Relaxed structures: BaSb2O6

Biaxial strain was applied to BaSb2O6 in the (0001) plane. Positive strain is tensile. The atoms and the rest of the lattice relaxed, so that the only stress is the imposed one.

BaSb2O6 (P-31m), -0.8% biaxial strain in the (0001) plane, relaxed in PBEsol (Quantum ESPRESSO):
{"group": "P-31m", "cell": {"a": 5.304, "c": 5.821}, "sites": [["Ba", "1a", 0, 0, 0], ["O", "6k", 0, 0.3827, 0.3045], ["Sb", "2d", "1/3", "2/3", 0.5]]}

BaSb2O6 (P-31m), +0.8% biaxial strain in the (0001) plane, relaxed in PBEsol (Quantum ESPRESSO):
{"group": "P-31m", "cell": {"a": 5.39, "c": 5.731}, "sites": [["Ba", "1a", 0, 0, 0], ["O", "6k", 0, 0.3861, 0.3027], ["Sb", "2d", "1/3", "2/3", 0.5]]}

BaSb2O6 (P-31m), +1.6% biaxial strain in the (0001) plane, relaxed in PBEsol (Quantum ESPRESSO):
{"group": "P-31m", "cell": {"a": 5.433, "c": 5.687}, "sites": [["Ba", "1a", 0, 0, 0], ["O", "6k", 0, 0.3875, 0.3018], ["Sb", "2d", "1/3", "2/3", 0.5]]}

BaSb2O6 (P-31m), +1.6% biaxial strain in the (0001) plane, other dimensions held, relaxed in PBEsol (Quantum ESPRESSO):
{"group": "P-31m", "cell": {"a": 5.433, "c": 5.777}, "sites": [["Ba", "1a", 0, 0, 0], ["O", "6k", 0, 0.3868, 0.3045], ["Sb", "2d", "1/3", "2/3", 0.5]]}
